Relaxed structures: GeSi9

One point defect at a time was put into GeSi9: Si vacancy (site 2 of 9); Si vacancy (site 9 of 9); Li interstitial. The perfect cell has 30 atoms. Its lattice was held, and the atoms relaxed.

A neutral Si vacancy (site 2 of 9) in GeSi9 (Cm), 30-atom cell, relaxed in r2SCAN:
29
Lattice="6.4058 -5.7979 -0.0005 6.4058 5.7979 -0.0005 -4.6594 0 8.2348" pbc="T T T"
Si 4.614 -3.877 0.765
Si 4.621 0 0.826
Si 4.614 3.877 0.765
Ge 6.972 -3.855 1.239
Ge 6.972 3.855 1.239
Ge 7.008 0 1.256
Si 1.17 0 2.507
Si 7.586 -1.929 2.562
Si 7.586 1.929 2.562
Si 3.519 -3.858 2.868
Si 3.509 0 2.906
Si 3.519 3.858 2.868
Si 4.148 -1.915 4.135
Si 10.453 0 4.099
Si 4.148 1.915 4.135
Si -0.022 0 4.541
Si 6.469 -1.887 4.643
Si 6.469 1.887 4.643
Si 0.584 -1.93 5.774
Si 0.584 1.93 5.774
Si 9.179 0 6.101
Si 2.917 -1.924 6.157
Si 2.917 1.924 6.157
Si 3.448 -3.889 7.347
Si 3.448 3.889 7.347
Si 3.539 0 7.374
Si 5.865 0 7.708
Si -0.614 -1.908 7.805
Si -0.614 1.908 7.805

A neutral Si vacancy (site 2 of 9) in GeSi9 (Cm), 30-atom cell, relaxed in PBEsol:
29
Lattice="6.3943 -5.7888 -0.0008 6.3943 5.7888 -0.0008 -4.6514 0 8.2195" pbc="T T T"
Si 4.593 -3.881 0.742
Si 4.593 3.881 0.742
Si 4.625 0 0.827
Ge 6.949 -3.837 1.24
Ge 6.949 3.837 1.24
Ge 7.025 0 1.254
Si 1.154 0 2.503
Si 7.575 -1.925 2.586
Si 7.575 1.925 2.586
Si 3.524 -3.852 2.862
Si 3.501 0 2.905
Si 3.524 3.852 2.862
Si 4.166 -1.908 4.13
Si 10.408 0 4.113
Si 4.166 1.908 4.13
Si -0.038 0 4.539
Si 6.49 -1.803 4.695
Si 6.49 1.803 4.695
Si 0.582 -1.936 5.758
Si 0.582 1.936 5.758
Si 2.916 -1.921 6.142
Si 9.024 0 6.072
Si 2.916 1.921 6.142
Si 3.42 -3.899 7.323
Si 3.568 0 7.349
Si 3.42 3.899 7.323
Si 5.927 0 7.588
Si -0.622 -1.897 7.784
Si -0.622 1.897 7.784

A neutral Si vacancy (site 9 of 9) in GeSi9 (Cm), 30-atom cell, relaxed in r2SCAN:
29
Lattice="6.4058 -5.7979 -0.0005 6.4058 5.7979 -0.0005 -4.6594 0 8.2348" pbc="T T T"
Si 4.562 -3.886 0.796
Si 4.686 0 0.818
Si 4.562 3.886 0.796
Ge 7.101 0 1.066
Ge 6.962 -3.886 1.229
Ge 6.962 3.886 1.229
Si 7.569 -1.912 2.462
Si 1.179 0 2.516
Si 7.569 1.912 2.462
Si 3.478 -3.855 2.896
Si 3.527 0 2.898
Si 3.478 3.855 2.896
Si 10.476 0 4.116
Si 4.09 -1.928 4.154
Si 4.09 1.928 4.154
Si 6.425 -1.938 4.528
Si 6.425 1.938 4.528
Si 0.006 0 4.564
Si 0.644 -1.914 5.797
Si 6.934 0 5.773
Si 0.644 1.914 5.797
Si 2.975 -1.899 6.236
Si 9.285 0 6.164
Si 2.975 1.899 6.236
Si 3.503 -3.867 7.387
Si 3.503 3.867 7.387
Si -0.584 -1.919 7.822
Si 5.652 0 7.778
Si -0.584 1.919 7.822

A neutral Si vacancy (site 9 of 9) in GeSi9 (Cm), 30-atom cell, relaxed in PBEsol:
29
Lattice="6.3943 -5.7888 -0.0008 6.3943 5.7888 -0.0008 -4.6514 0 8.2195" pbc="T T T"
Si 4.511 -3.91 0.778
Si 4.774 0 0.789
Si 4.511 3.91 0.778
Ge 7.252 0 0.989
Ge 6.927 -3.888 1.216
Ge 6.927 3.888 1.216
Si 7.546 -1.908 2.463
Si 1.204 0 2.506
Si 7.546 1.908 2.463
Si 3.464 -3.839 2.892
Si 3.576 0 2.865
Si 3.464 3.839 2.892
Si 4.102 -1.927 4.144
Si 10.428 0 4.118
Si 4.102 1.927 4.144
Si 6.429 -1.93 4.538
Si 6.429 1.93 4.538
Si 0.003 0 4.553
Si 0.674 -1.903 5.789
Si 6.839 0 5.837
Si 0.674 1.903 5.789
Si 3.022 -1.824 6.238
Si 9.22 0 6.174
Si 3.022 1.824 6.238
Si 3.503 -3.849 7.368
Si 3.503 3.849 7.368
Si -0.565 -1.915 7.807
Si 5.336 0 7.772
Si -0.565 1.915 7.807

A neutral Li interstitial in GeSi9 (Cm), 30-atom cell, relaxed in r2SCAN:
31
Lattice="6.4058 -5.7979 -0.0005 6.4058 5.7979 -0.0005 -4.6594 0 8.2348" pbc="T T T"
Si 4.598 -3.929 0.776
Si 4.598 0.064 0.776
Si 4.637 3.865 0.817
Ge 6.998 -3.883 1.236
Ge 6.998 0.017 1.236
Ge 6.993 3.865 1.23
Li 5.257 -1.933 2.046
Si 7.666 -1.933 2.522
Si 1.172 -0.012 2.517
Si 7.577 1.945 2.516
Si 3.488 -3.876 2.889
Si 3.488 0.011 2.889
Si 3.557 3.865 2.9
Si -2.31 0.008 4.122
Si 4.096 1.925 4.122
Si 4.043 -1.933 4.178
Si 6.411 -1.933 4.548
Si 0.003 0.002 4.551
Si 6.409 1.931 4.55
Si 0.57 -1.933 5.769
Si 7 0.001 5.757
Si 0.594 1.932 5.758
Si 2.877 -1.933 6.204
Si 2.915 1.939 6.158
Si 2.915 5.792 6.158
Si 3.494 -3.873 7.373
Si 3.494 0.008 7.373
Si 3.5 3.865 7.378
Si -0.601 -1.933 7.809
Si 5.803 -0.043 7.783
Si -0.603 1.976 7.783

A neutral Li interstitial in GeSi9 (Cm), 30-atom cell, relaxed in PBEsol:
31
Lattice="6.3943 -5.7888 -0.0008 6.3943 5.7888 -0.0008 -4.6514 0 8.2195" pbc="T T T"
Si 4.588 -3.927 0.771
Si 4.588 0.068 0.771
Si 4.627 3.859 0.816
Ge 6.984 -3.876 1.235
Ge 6.984 0.017 1.235
Ge 6.981 3.859 1.226
Li 5.246 -1.93 2.042
Si 7.656 -1.93 2.52
Si 1.17 -0.013 2.515
Si 7.565 1.943 2.514
Si 3.484 -3.867 2.882
Si 3.484 0.008 2.882
Si 3.557 3.859 2.899
Si -2.304 0.011 4.114
Si 4.09 1.918 4.113
Si 4.032 -1.93 4.174
Si 6.396 -1.93 4.537
Si 0.003 0.002 4.545
Si 6.397 1.928 4.544
Si 6.988 -0.001 5.744
Si 0.594 1.931 5.745
Si 0.566 -1.93 5.76
Si 2.91 1.937 6.145
Si 2.91 5.781 6.145
Si 2.867 -1.93 6.197
Si 3.485 -3.869 7.357
Si 3.485 0.01 7.357
Si 3.496 3.859 7.362
Si -0.598 -1.93 7.799
Si 5.791 -0.048 7.763
Si -0.604 1.978 7.764
